Monoclinic Bi4Se4I3Cl from first principles

This crystal was modelled from BiSeI (P63mc) by replacing 25% of the I by Cl in an ordered pattern.

Method
r2SCAN+D3(BJ): meta-GGA DFT (our DFT code), gave the structure
HSE06+D3(BJ): hybrid DFT (VASP), at the r2SCAN+D3(BJ) geometry
rVV10: plane-wave DFT (our DFT code), relaxed for itself

Computing times, on virtual CPUs of a shared Intel Xeon server
Method | k-points | One run
r2SCAN+D3(BJ) (our DFT code) | 6×6×6 | 3 min on 8 CPUs
rVV10 (our DFT code) | 6×6×6 | 3.9 min on 4 CPUs
DD-r2SCANH (our DFT code) | 3×3×3 | 3.7 min on 4 CPUs
HSE06+D3(BJ) (VASP) | 3×3×3 | not given
One run is the wall time to compute the 12-atom cell from scratch, at fixed geometry with those k-points, plus any analysis of its bands, orbitals and charges, which differs between methods. One run of DD-r2SCANH (our DFT code) leaves out the run for its permittivity.

Spin-orbit coupling is left out of the properties listed below, though the crystal holds Bi and I. The formation energy's elemental references include the I2 molecule.

Structure
Monoclinic, Cm (No. 8), with a = 27.848 Å, b = 4.189 Å, c = 7.229 Å, β = 105.0°
Se 2a (0.1928, 0, 0.862), 2a (0.6914, 0, 0.355), 2a (0.9474, 0, 0.279), 2a (0.4458, 0, 0.781)
Cl 2a (0.0664, 0, 0.064)
I 2a (0.5824, 0, 0.588), 2a (0.3292, 0, 0.330), 2a (0.8281, 0, 0.825)
Bi 2a (0.0022, 0, 0.671), 2a (0.5036, 0, 0.168), 2a (0.7491, 0, 0.083), 2a (0.2473, 0, 0.579)

Stability
At 0 K, r2SCAN+D3(BJ) finds no imaginary vibration at the zone centre. Its r2SCAN+D3(BJ) energy of mixing from BiSeI and BiSeCl in the P63mc structure is +5 meV/atom.

Properties
Property | r2SCAN+D3(BJ) | HSE06+D3(BJ) | rVV10
Band gap (eV) | 1.54 | 1.84 | 1.10
Formation energy (eV/atom) | −0.648 | n/a | −0.632
Volume per atom (Å³) | 33.94 | n/a | 34.42
Bulk modulus (GPa) | n/a | n/a | 24

In r2SCAN+D3(BJ) the gap is indirect; the valence edge is mainly Se p; the conduction edge is mainly Bi p.